Relaxed structures: YTiAu6

The Ti and Y atoms of YTiAu6 were arranged in different patterns on the sites that they share. All patterns used one cell of 24 atoms with 6 of these sites, and the atoms and the lattice relaxed.

YTiAu6 (P1), relaxed in r2SCAN:
24
Lattice="4.8198 -0.001 4.9553 -4.82 6.1487 -0.001 -4.8153 -6.1458 4.9521" pbc="T T T"
Ti -2.41 3.073 1.575
Au -2.41 0 1.71
Au -4.819 1.654 2.464
Au 0 1.653 2.465
Au -4.818 4.497 2.464
Au -2.407 -1.635 4.106
Au -7.226 1.637 4.104
Au -2.408 1.636 4.105
Au 2.411 1.635 4.106
Au -2.409 4.513 4.106
Y -4.816 0.003 4.948
Y 0.002 0.001 4.949
Au -4.816 -3.071 5.014
Au 0.002 -3.073 5.015
Au 0.001 3.075 5.016
Ti -2.407 -3.074 6.528
Ti -2.409 3.073 6.529
Au -7.227 0.002 6.663
Au -2.408 0.001 6.664
Au 0.003 -4.494 7.418
Au -4.815 -1.65 7.417
Au 0.003 -1.652 7.419
Au -2.406 -1.634 9.06
Y -4.815 0.003 9.902

YTiAu6 (P1), relaxed in PBEsol:
24
Lattice="4.7813 -0.0016 4.927 -4.7821 6.0504 -0.0012 -4.7762 -6.0467 4.9241" pbc="T T T"
Ti -2.391 3.025 1.575
Au -2.39 0.001 1.7
Au -4.781 1.619 2.447
Au -0.001 1.618 2.448
Au -4.78 4.433 2.447
Au -2.388 -1.598 4.086
Au -7.169 1.603 4.083
Au -2.389 1.601 4.084
Au 2.391 1.599 4.085
Au -2.39 4.45 4.086
Y -4.778 0.002 4.919
Y 0.002 0.001 4.921
Au -4.777 -3.022 4.977
Au 0.003 -3.024 4.978
Au 0 3.024 4.978
Ti -2.387 -3.024 6.5
Ti -2.39 3.025 6.5
Au -7.169 0.003 6.624
Au -2.389 0.001 6.625
Au 0.003 -4.431 7.374
Au -4.777 -1.615 7.373
Au 0.003 -1.617 7.374
Au -2.386 -1.598 9.011
Y -4.776 0.003 9.845

YTiAu6 (P1), P1 order with 67% unlike pairs, relaxed in PBEsol:
24
Lattice="4.8243 -0.0239 4.9299 -4.86 5.9916 0.0045 -4.814 -5.9522 4.9496" pbc="T T T"
Ti -0.016 0.026 0.029
Y -2.431 3.003 1.587
Au -2.363 -0.016 1.674
Au -0.016 -1.458 2.398
Au -4.955 1.681 2.445
Au 0.067 1.539 2.455
Au -7.325 1.535 4.044
Au 2.493 1.462 4.018
Au -2.4 -1.589 4.067
Au -2.439 1.523 4.118
Au -2.408 4.573 4.123
Y -4.852 -0.008 4.863
Au -0.114 3.063 4.906
Au -4.739 -3.032 5.003
Y 0.008 0.01 4.983
Au -4.832 2.99 4.958
Ti -2.388 -2.988 6.493
Au -2.411 -0.03 6.55
Au -7.348 0.079 6.462
Ti -2.46 2.995 6.468
Au -0.007 -1.707 7.397
Au -4.822 -1.445 7.425
Au -4.848 1.473 7.397
Au -2.467 -1.526 8.94

YTiAu6 (P1), P1 order with 50% unlike pairs, relaxed in r2SCAN:
24
Lattice="4.8658 0.0234 4.9442 -4.8365 6.0845 0.0006 -4.895 -6.1299 4.9436" pbc="T T T"
Au -2.578 -0.014 1.647
Y -2.453 3.052 1.659
Au -4.96 1.554 2.364
Au -0.095 -1.46 2.492
Au 0.038 1.505 2.532
Au -7.274 1.603 4.012
Au -2.387 -1.592 4.115
Au 2.392 1.549 4.062
Au -2.506 4.706 4.13
Au -2.351 1.427 4.182
Y -4.854 -0.05 4.885
Au -4.759 3.029 4.874
Au -4.799 -3.102 4.968
Ti -0.014 0.012 4.996
Au -0.142 3.098 4.971
Ti -2.415 -3.105 6.468
Au -7.234 0.034 6.524
Ti -2.436 3.072 6.48
Au -2.374 -0.083 6.579
Au -0.004 -4.443 7.337
Au 0.011 -1.625 7.28
Au -4.795 -1.677 7.398
Au -2.395 -1.669 8.947
Y -4.841 0.001 9.838

YTiAu6 (P1), P1 order with 50% unlike pairs, relaxed in PBEsol:
24
Lattice="4.8223 0.0228 4.9283 -4.7963 5.9703 0.0034 -4.8527 -6.0113 4.9293" pbc="T T T"
Au -2.542 -0.025 1.637
Y -2.424 2.998 1.632
Au -4.901 1.53 2.378
Au -0.088 -1.448 2.482
Au 0.035 1.477 2.514
Au 2.369 1.521 4.046
Au -7.213 1.554 4.012
Au -2.369 -1.553 4.097
Au -2.349 1.421 4.147
Au -2.482 4.589 4.119
Au -4.76 -3.037 4.942
Y -4.814 -0.044 4.882
Au -4.744 2.988 4.883
Au -0.125 3.013 4.948
Ti -0.016 0.013 4.975
Ti -2.398 -3.037 6.456
Au -2.353 -0.052 6.547
Au -7.182 0.032 6.52
Ti -2.414 3.009 6.47
Au -0.005 -4.378 7.323
Au 0.007 -1.581 7.276
Au -4.758 -1.628 7.374
Au -2.383 -1.604 8.918
Y -4.811 -0.004 9.821
